Relaxed structures: AuAg3

In AuAg3, every Au atom was replaced by Ni, Zn or Pd. Each began in the structure of AuAg3, and the atoms and the lattice relaxed within its symmetry.

ZnAg3 (Cmmm), relaxed in PBE (VASP):
{"group": "Cmmm", "cell": {"a": 5.764, "b": 8.093, "c": 2.937}, "sites": [["Ag", "2a", 0, 0, 0], ["Ag", "4f", 0.25, 0.25, 0.5], ["Zn", "2b", 0, 0.5, 0]]}

PdAg3 (Cmmm), relaxed in PBE (VASP):
{"group": "Cmmm", "cell": {"a": 5.795, "b": 8.051, "c": 2.929}, "sites": [["Ag", "2a", 0, 0, 0], ["Ag", "4f", 0.25, 0.25, 0.5], ["Pd", "2b", 0, 0.5, 0]]}

ZnAg3 (Cmmm), held on the lattice of AuAg3, relaxed in PBE (VASP):
{"group": "Cmmm", "cell": {"a": 5.879, "b": 8.341, "c": 2.908}, "sites": [["Ag", "2a", 0, 0, 0], ["Ag", "4f", 0.25, 0.25, 0.5], ["Zn", "2b", 0, 0.5, 0]]}
